Relaxed structures: HfZrO4

In HfZrO4, every Hf atom was replaced by Ti, Ge or Nb. Each began in the structure of HfZrO4, and the atoms and the lattice relaxed within its symmetry.

GeZrO4 (P-4m2), unstable to distortion according to a learned potential, relaxed in PBEsol (GPAW):
{"group": "P-4m2", "cell": {"a": 3.428, "c": 5.352}, "sites": [["Ge", "1a", 0, 0, 0], ["O", "2g", 0, 0.5, 0.1608], ["O", "2g", 0, 0.5, 0.6837], ["Zr", "1c", 0.5, 0.5, 0.5]]}

NbZrO4 (P-4m2), relaxed in PBEsol (GPAW) (doubtful):
{"group": "P-4m2", "cell": {"a": 3.55, "c": 5.051}, "sites": [["Nb", "1a", 0, 0, 0], ["O", "2g", 0, 0.5, 0.1973], ["O", "2g", 0, 0.5, 0.7095], ["Zr", "1c", 0.5, 0.5, 0.5]]}

TiZrO4 (P-4m2), held on the lattice of HfZrO4, relaxed in PBEsol (GPAW):
{"group": "P-4m2", "cell": {"a": 3.573, "c": 5.153}, "sites": [["O", "2g", 0, 0.5, 0.1678], ["O", "2g", 0, 0.5, 0.6874], ["Ti", "1a", 0, 0, 0], ["Zr", "1c", 0.5, 0.5, 0.5]]}
